Relaxed structures from a DFT study of P on O's site in LiNbO3 (R3c)

They can include metastable forms and reference structures, such as a clean host or a free molecule. Learned potentials proposed many of the starting structures, and made any amorphous part.

A periodic cell (Li16Nb16O47P, charge +1), relaxed in DD-RSH-CAM:
80
Lattice="-5.1376 -8.8986 0 -10.2753 0 0 -5.1376 -2.9662 -9.2559" pbc="T T T"
Nb -12.857 -10.608 -8.641
Nb -17.93 -10.372 -8.555
Nb -15.391 -6.061 -8.602
Nb -10.258 -5.943 -8.553
O -14.71 -4.457 -7.767
O -6.703 -2.978 -7.848
O -9.268 -10.687 -7.735
O -14.336 -7.277 -7.691
O -9.196 -7.212 -7.702
O -11.887 -6.293 -7.667
O -6.703 -6.167 -7.666
O -9.69 -4.443 -7.653
O -11.784 -2.792 -7.686
O -14.405 -10.631 -7.63
O -17.351 -8.874 -7.63
O -11.902 -9.241 -7.156
Li -9.919 -8.913 -7.18
Li -12.716 -4.491 -7.04
Li -15.358 -8.917 -6.937
Li -7.741 -4.497 -6.936
Nb -5.022 -3.229 -6.37
Nb -7.691 -7.39 -6.214
Nb -10.313 -2.956 -6.217
Nb -12.842 -7.341 -6.143
P -11.473 -10.124 -5.804
O -8.718 -8.636 -5.35
O -8.302 -5.865 -5.353
O -11.343 -4.254 -5.358
O -16.023 -10.336 -5.337
O -13.917 -8.619 -5.314
O -16.361 -7.614 -5.3
O -13.522 -5.833 -5.334
O -6.117 -4.311 -5.342
O -8.728 -3.269 -5.316
O -13.805 -3.147 -5.313
O -11.282 -7.428 -5.19
Li -7.787 -10.336 -4.697
Li -5.159 -5.926 -4.571
Li -10.234 -5.844 -4.615
Li -8.134 -1.607 -4.457
Nb -15.448 -8.839 -3.901
Nb -10.326 -8.82 -3.874
Nb -12.847 -4.445 -3.894
Nb -7.691 -4.436 -3.914
O -7.103 -2.879 -3.074
O -4.196 -1.275 -3.105
O -6.801 -9.09 -3.021
O -14.82 -7.353 -2.988
O -9.617 -7.262 -3.018
O -11.847 -5.68 -2.986
O -6.695 -5.722 -3.01
O -9.302 -4.651 -3.004
O -4.196 -4.668 -3.011
O -12.238 -2.887 -3.036
O -9.302 -1.251 -3.018
O -11.882 -9.044 -2.906
Li -7.678 -7.386 -2.413
Li -5.151 -2.946 -2.369
Li -12.842 -7.379 -2.292
Li -10.242 -2.957 -2.346
Nb -2.543 -1.539 -1.664
Nb -10.192 -5.956 -1.592
Nb -5.13 -5.911 -1.581
Nb -7.701 -1.454 -1.6
O -8.727 -2.773 -0.759
O -11.258 -1.729 -0.753
O -8.369 -8.857 -0.738
O -13.447 -8.848 -0.729
O -11.248 -7.212 -0.72
O -6.158 -7.188 -0.673
O -13.787 -6.143 -0.694
O -10.87 -4.401 -0.719
O -5.766 -4.405 -0.714
O -3.607 -2.755 -0.75
O -6.111 -1.732 -0.678
O -8.62 -6.122 -0.627
Li -15.366 -8.912 -0.073
Li -7.696 -4.342 -0.129
Li -12.846 -4.451 -0.018
Li -5.193 -0.043 -0.016

A periodic cell (Li16Nb16O47P, charge -1), relaxed in DD-RSH-CAM:
80
Lattice="-5.1376 -8.8986 0 -10.2753 0 0 -5.1376 -2.9662 -9.2559" pbc="T T T"
Li -12.833 -7.431 -9.235
Nb -17.938 -10.386 -8.565
Nb -15.415 -6.016 -8.573
Nb -12.826 -10.407 -8.542
Nb -10.271 -5.942 -8.542
O -14.732 -4.477 -7.774
O -6.691 -2.867 -7.807
O -9.265 -10.684 -7.743
O -12.229 -8.844 -7.711
O -14.412 -7.256 -7.671
O -9.263 -7.258 -7.668
O -11.89 -6.179 -7.657
O -6.765 -6.18 -7.685
O -9.652 -4.44 -7.662
O -11.793 -2.802 -7.684
O -14.445 -10.629 -7.645
O -17.357 -8.881 -7.638
Li -10.156 -8.979 -7.215
Li -12.812 -4.503 -6.981
Li -7.698 -4.475 -6.966
Li -15.373 -8.892 -6.937
Nb -5.072 -3.145 -6.301
Nb -12.791 -7.422 -6.178
Nb -7.727 -7.419 -6.216
Nb -10.304 -2.973 -6.242
P -11.259 -10.249 -5.445
O -13.489 -5.893 -5.369
O -8.34 -5.9 -5.357
O -6.15 -4.412 -5.385
O -11.296 -4.273 -5.355
O -8.698 -3.257 -5.351
O -13.738 -3.22 -5.364
O -16.012 -10.361 -5.333
O -13.917 -8.656 -5.332
O -8.676 -8.666 -5.281
O -16.366 -7.638 -5.319
O -11.247 -7.426 -5.224
Li -15.396 -5.952 -4.666
Li -10.23 -5.87 -4.609
Li -8.187 -1.587 -4.551
Li -2.639 -1.501 -4.644
Nb -15.446 -8.84 -3.91
Nb -7.673 -4.452 -3.939
Nb -12.843 -4.446 -3.924
Nb -10.274 -8.85 -3.79
O -6.765 -9.099 -3.012
O -14.792 -7.353 -3.024
O -9.582 -7.233 -3.028
O -11.848 -5.714 -3.014
O -6.696 -5.736 -3.013
O -4.198 -4.67 -3.041
O -9.309 -4.642 -3.05
O -12.249 -2.916 -3.048
O -7.118 -2.924 -3.035
O -9.267 -1.253 -3.036
O -4.111 -1.258 -2.969
O -11.832 -9.014 -2.832
Li -5.129 -2.939 -2.403
Li -12.838 -7.381 -2.295
Li -7.694 -7.389 -2.314
Li -10.279 -2.962 -2.328
Nb -10.224 -5.936 -1.629
Nb -5.129 -5.916 -1.604
Nb -7.705 -1.493 -1.585
Nb -2.563 -1.482 -1.583
O -10.877 -4.387 -0.758
O -11.21 -1.717 -0.756
O -13.456 -8.876 -0.719
O -8.334 -8.853 -0.729
O -11.255 -7.205 -0.723
O -6.132 -7.211 -0.735
O -13.778 -6.154 -0.717
O -8.64 -6.155 -0.708
O -5.745 -4.415 -0.711
O -8.695 -2.804 -0.74
O -3.567 -2.78 -0.704
O -6.084 -1.738 -0.692
Li -12.828 -4.446 -0.023
Li -10.261 -0.03 -0.026
Li -5.125 -0.007 -0.016

A periodic cell (Li16Nb16O47P, net moment 1 μB), relaxed in DD-RSH-CAM:
80
Lattice="-5.1376 -8.8986 0 -10.2753 0 0 -5.1376 -2.9662 -9.2559" pbc="T T T"
Nb -12.848 -10.522 -8.562
Nb -17.927 -10.371 -8.56
Nb -15.385 -6.06 -8.612
Nb -10.247 -5.942 -8.563
O -14.659 -4.489 -7.782
O -6.597 -2.985 -7.798
O -9.247 -10.675 -7.735
O -14.331 -7.296 -7.711
O -9.193 -7.214 -7.699
O -11.879 -6.301 -7.669
O -6.694 -6.163 -7.665
O -9.684 -4.443 -7.657
O -11.787 -2.799 -7.694
O -14.46 -10.6 -7.618
O -17.344 -8.868 -7.633
Li -9.901 -8.923 -7.178
O -11.874 -9.229 -7.092
Li -12.724 -4.487 -7.033
Li -7.726 -4.463 -6.979
Li -15.361 -8.905 -6.939
Nb -5.077 -3.261 -6.406
Nb -7.691 -7.383 -6.215
Nb -10.313 -2.94 -6.229
Nb -12.834 -7.344 -6.147
P -11.405 -10.128 -5.755
O -8.315 -5.863 -5.359
O -13.531 -5.844 -5.352
O -11.35 -4.246 -5.379
O -16.036 -10.332 -5.327
O -13.916 -8.628 -5.316
O -8.705 -8.635 -5.348
O -16.356 -7.606 -5.306
O -6.133 -4.34 -5.334
O -8.726 -3.256 -5.328
O -13.828 -3.156 -5.335
O -11.285 -7.422 -5.181
Li -7.801 -10.359 -4.689
Li -5.148 -5.926 -4.568
Li -10.257 -5.834 -4.62
Li -8.124 -1.602 -4.462
Nb -15.452 -8.839 -3.904
Nb -10.324 -8.825 -3.865
Nb -12.863 -4.413 -3.908
Nb -7.699 -4.441 -3.915
O -12.249 -2.885 -3.053
O -7.103 -2.884 -3.078
O -4.188 -1.276 -3.091
O -6.795 -9.088 -3.021
O -14.815 -7.348 -3.001
O -9.615 -7.255 -3.044
O -11.862 -5.673 -3.011
O -6.715 -5.725 -3.002
O -4.212 -4.666 -3.025
O -9.324 -4.635 -3.029
O -9.301 -1.25 -3.022
O -11.883 -9.043 -2.894
Li -5.14 -2.958 -2.368
Li -12.839 -7.362 -2.305
Li -7.701 -7.391 -2.337
Li -10.281 -2.946 -2.347
Nb -10.209 -5.953 -1.619
Nb -5.132 -5.925 -1.579
Nb -7.704 -1.454 -1.595
Nb -2.562 -1.486 -1.621
O -8.716 -2.794 -0.776
O -11.241 -1.736 -0.758
O -13.46 -8.857 -0.728
O -8.364 -8.89 -0.734
O -11.26 -7.214 -0.738
O -6.133 -7.2 -0.689
O -13.779 -6.139 -0.702
O -8.644 -6.126 -0.684
O -10.885 -4.395 -0.732
O -5.773 -4.416 -0.709
O -3.611 -2.78 -0.749
O -6.109 -1.731 -0.679
Li -7.704 -4.379 -0.132
Li -10.259 -0.018 -0.055
Li -12.842 -4.442 -0.045
Li -5.16 -0.02 -0.013
